Relaxed structures: Pt5P2

The amount of Ni in Pt5P2 was varied, by putting it in place of one Pt atom (site 3 of 3) in cells of 42 and 14 atoms. In each cell the atoms and the lattice relaxed.

Pt5P2 (C2/c), relaxed in r2SCAN:
{"group": "C2/c", "cell": {"a": 10.869, "b": 5.411, "c": 7.467, "beta": 99.66}, "sites": [["P", "8f", 0.1585, 0.4063, 0.2765], ["Pt", "4e", 0, 0.1113, 0.25], ["Pt", "8f", 0.1189, 0.2749, 0.9689], ["Pt", "8f", 0.1443, 0.2243, 0.596]]}

Pt5P2 (C2/c), relaxed in PBEsol:
{"group": "C2/c", "cell": {"a": 10.773, "b": 5.377, "c": 7.432, "beta": 99.19}, "sites": [["P", "8f", 0.159, 0.4056, 0.2751], ["Pt", "4e", 0, 0.1078, 0.25], ["Pt", "8f", 0.119, 0.2733, 0.9675], ["Pt", "8f", 0.1437, 0.2261, 0.5919]]}

Pt5P2 (C2/c), relaxed in r2SCAN+SOC:
{"group": "C2/c", "cell": {"a": 10.878, "b": 5.406, "c": 7.454, "beta": 99.65}, "sites": [["P", "8f", 0.1586, 0.4056, 0.2777], ["Pt", "4e", 0, 0.1097, 0.25], ["Pt", "8f", 0.1191, 0.274, 0.9695], ["Pt", "8f", 0.1437, 0.225, 0.5952]]}

Pt5P2 (C2/c), relaxed in HSE06:
{"group": "C2/c", "cell": {"a": 10.763, "b": 5.38, "c": 7.471, "beta": 99.38}, "sites": [["P", "8f", 0.1584, 0.4077, 0.2725], ["Pt", "4e", 0, 0.1126, 0.25], ["Pt", "8f", 0.119, 0.2769, 0.9677], ["Pt", "8f", 0.1458, 0.2224, 0.5951]]}

Ni substituting for Pt (site 3 of 3) in Pt5P2 (C2/c), 3.33% Ni, relaxed in r2SCAN:
42
Lattice="4.1862 -2.6984 7.3307 -1.2505 5.4079 7.3347 -5.4217 -8.0962 -0.0091" pbc="T T T"
P -2.077 -2.154 1.597
Pt -0.32 -0.605 1.839
P -4.047 -4.871 2.02
Pt -2.068 -4.166 2.962
Pt -4.718 -6.615 3.424
Pt -1.951 -6.868 3.895
Pt -1.958 -1.475 3.887
Pt -4.598 -3.915 4.366
Pt 0.817 -1.228 4.377
P -2.619 -8.608 5.291
P -2.61 -3.209 5.302
Pt -0.911 -4.804 5.534
Pt -0.934 0.596 5.5
P -4.67 -5.907 5.696
P 0.758 -3.235 5.747
Pt -2.683 -6.615 6.633
Pt 2.755 -3.925 6.639
Pt -2.696 -1.214 6.625
Pt 0.093 -6.862 7.091
Pt -5.335 -4.168 7.101
Pt 0.072 -1.512 7.107
Pt -2.531 -3.903 7.575
Pt 2.853 -1.228 7.557
Pt -2.586 1.497 7.565
Ni 0.23 -4.137 8.03
Pt -5.233 -1.47 8.033
Pt 0.191 1.226 8.042
P -3.242 -2.172 8.96
P 2.195 0.526 8.958
Pt -1.518 -5.952 9.143
Pt -1.553 -0.582 9.17
P 0.134 -2.221 9.314
P 0.114 3.213 9.374
Pt -3.317 -4.172 10.286
Pt 2.099 -1.48 10.285
Pt -0.532 -3.923 10.708
Pt -0.545 1.488 10.791
Pt 2.231 1.228 11.219
Pt -0.423 -1.217 11.686
P 1.565 -0.507 12.625
Pt -2.16 -4.784 12.813
P -0.482 -3.191 13.013

Ni substituting for Pt (site 3 of 3) in Pt5P2 (C2/c), 3.33% Ni, relaxed in PBEsol:
42
Lattice="4.178 -2.6852 7.329 -1.2104 5.3696 7.3071 -5.3699 -8.0423 -0.0273" pbc="T T T"
P -2.074 -2.137 1.602
Pt -0.311 -0.587 1.83
P -3.991 -4.838 1.988
Pt -2.032 -4.134 2.979
Pt -4.658 -6.582 3.388
Pt -1.919 -6.817 3.889
Pt -1.925 -1.461 3.881
Pt -4.54 -3.899 4.307
Pt 0.827 -1.23 4.341
P -2.578 -8.556 5.283
P -2.572 -3.196 5.29
Pt -0.88 -4.792 5.514
Pt -0.905 0.574 5.483
P -4.594 -5.873 5.65
P 0.782 -3.219 5.724
Pt -2.628 -6.581 6.636
Pt -2.644 -1.215 6.628
Pt 2.752 -3.911 6.665
Pt 0.13 -6.813 7.063
Pt -5.25 -4.135 7.053
Pt 0.102 -1.494 7.077
Pt -2.532 1.479 7.548
Pt -2.476 -3.885 7.554
Pt 2.852 -1.231 7.56
Ni 0.258 -4.103 7.968
Pt -5.152 -1.454 7.961
Pt 0.226 1.223 7.99
P -3.183 -2.157 8.937
P 2.205 0.522 8.959
Pt -1.464 -5.901 9.11
Pt -1.498 -0.566 9.139
P 0.181 -2.213 9.275
P 0.158 3.192 9.337
Pt -3.239 -4.141 10.276
Pt 2.124 -1.469 10.296
Pt -0.477 -3.908 10.674
Pt -0.492 1.466 10.749
Pt 2.254 1.219 11.208
Pt -0.373 -1.223 11.623
P 1.591 -0.512 12.612
Pt -2.089 -4.777 12.775
P -0.416 -3.182 12.964

Ni substituting for Pt (site 3 of 3) in Pt5P2 (C2/c), 3.33% Ni, relaxed in HSE06:
42
Lattice="4.1574 -2.6836 7.3535 -1.2272 5.3767 7.3485 -5.3705 -8.0508 -0.0166" pbc="T T T"
P -2.05 -2.153 1.637
Pt -0.316 -0.606 1.839
P -4.004 -4.853 1.988
Pt -2.062 -4.156 2.968
Pt -4.668 -6.567 3.419
Pt -1.93 -6.839 3.908
Pt -1.934 -1.479 3.905
Pt -4.534 -3.883 4.364
Pt 0.832 -1.208 4.379
P -2.59 -8.548 5.329
P -2.586 -3.185 5.342
Pt -0.896 -4.769 5.538
Pt -0.92 0.6 5.511
P -4.615 -5.867 5.674
P 0.767 -3.208 5.72
Pt -2.68 -1.196 6.645
Pt -2.663 -6.565 6.652
Pt 2.723 -3.893 6.662
Pt 0.102 -6.833 7.098
Pt -5.267 -4.154 7.101
Pt 0.082 -1.522 7.111
Pt -2.487 -3.865 7.599
Pt 2.83 -1.212 7.583
Pt -2.555 1.499 7.586
Pt -5.158 -1.471 8.035
Ni 0.276 -4.146 8.066
Pt 0.217 1.208 8.052
P -3.204 -2.169 9.004
P 2.183 0.516 9.009
Pt -1.496 -5.932 9.169
Pt -1.523 -0.589 9.185
P 0.152 -2.213 9.31
P 0.132 3.188 9.363
Pt -3.289 -4.16 10.312
Pt 2.083 -1.482 10.315
Pt -0.502 -3.894 10.721
Pt -0.524 1.491 10.8
Pt 2.221 1.21 11.257
Pt -0.386 -1.2 11.704
P 1.561 -0.496 12.687
Pt -2.118 -4.747 12.835
P -0.453 -3.163 13.01

Ni substituting for Pt (site 3 of 3) in Pt5P2 (C2/c), 10% Ni, relaxed in r2SCAN:
14
Lattice="0.0178 -5.394 -0.0167 5.3904 2.6791 0.0181 -1.2288 0.0267 7.2724" pbc="T T T"
Pt 4.114 -1.225 0.256
Ni 1.472 -4.128 0.691
P 3.35 0.554 1.588
Pt -0.268 -0.546 1.808
P 1.365 -2.213 1.974
Pt 3.33 -1.476 2.942
Pt 0.715 -3.922 3.361
Pt 3.446 1.225 3.864
Pt 0.817 -1.237 4.326
P 2.804 -0.517 5.262
Pt -0.876 -4.79 5.47
P 0.769 -3.218 5.695
Pt 2.732 1.475 6.617
Pt 0.095 -1.477 7.044

Ni substituting for Pt (site 3 of 3) in Pt5P2 (C2/c), 10% Ni, relaxed in PBEsol:
14
Lattice="0.022 -5.3581 -0.0101 5.3367 2.6568 0.0377 -1.1863 0.0188 7.2489" pbc="T T T"
Pt 4.077 -1.224 0.288
Ni 1.462 -4.097 0.66
P 3.301 0.548 1.619
Pt -0.255 -0.537 1.801
P 1.373 -2.206 1.96
Pt 3.319 -1.468 2.975
Pt 0.733 -3.907 3.356
Pt 3.429 1.215 3.881
Pt 0.827 -1.241 4.294
P 2.791 -0.524 5.278
Pt -0.845 -4.777 5.457
P 0.797 -3.206 5.672
Pt 2.728 1.451 6.641
Pt 0.133 -1.461 7.015

Ni substituting for Pt (site 3 of 3) in Pt5P2 (C2/c), 10% Ni, relaxed in r2SCAN+SOC:
14
Lattice="0.0179 -5.3881 -0.016 5.3975 2.6761 0.0208 -1.2264 0.0259 7.2602" pbc="T T T"
Pt 4.117 -1.227 0.252
Ni 1.471 -4.125 0.689
P 3.353 0.554 1.583
Pt -0.27 -0.539 1.804
P 1.367 -2.206 1.979
Pt 3.342 -1.473 2.944
Pt 0.72 -3.923 3.361
Pt 3.454 1.227 3.856
Pt 0.819 -1.24 4.314
P 2.811 -0.52 5.249
Pt -0.875 -4.791 5.459
P 0.772 -3.218 5.696
Pt 2.745 1.472 6.612
Pt 0.099 -1.469 7.036

Ni substituting for Pt (site 3 of 3) in Pt5P2 (C2/c), 10% Ni, relaxed in HSE06:
14
Lattice="0.0167 -5.3596 -0.0196 5.3409 2.663 0.0292 -1.2046 0.0303 7.2915" pbc="T T T"
Pt 4.076 -1.204 0.264
Ni 1.493 -4.133 0.706
P 3.327 0.544 1.629
Pt -0.271 -0.552 1.819
P 1.357 -2.2 1.955
Pt 3.286 -1.47 2.953
Pt 0.716 -3.887 3.357
Pt 3.414 1.213 3.893
Pt 0.827 -1.218 4.334
P 2.776 -0.501 5.313
Pt -0.863 -4.746 5.466
P 0.776 -3.184 5.679
Pt 2.707 1.483 6.651
Pt 0.109 -1.473 7.059
